Relaxed structures: BiF3

In BiF3, every Bi atom was replaced by Sc or Sb. Each began in the structure of BiF3, and the atoms and the lattice relaxed within its symmetry.

ScF3 (Fm-3m), unstable to distortion according to a learned potential, relaxed in PBE (VASP):
{"group": "Fm-3m", "cell": {"a": 5.35}, "sites": [["F", "4b", 0, 0, 0.5], ["F", "8c", 0.25, 0.25, 0.25], ["Sc", "4a", 0, 0, 0]]}

SbF3 (Fm-3m), unstable to distortion according to a learned potential, relaxed in PBE (VASP) (doubtful):
{"group": "Fm-3m", "cell": {"a": 5.676}, "sites": [["F", "4b", 0, 0, 0.5], ["F", "8c", 0.25, 0.25, 0.25], ["Sb", "4a", 0, 0, 0]]}
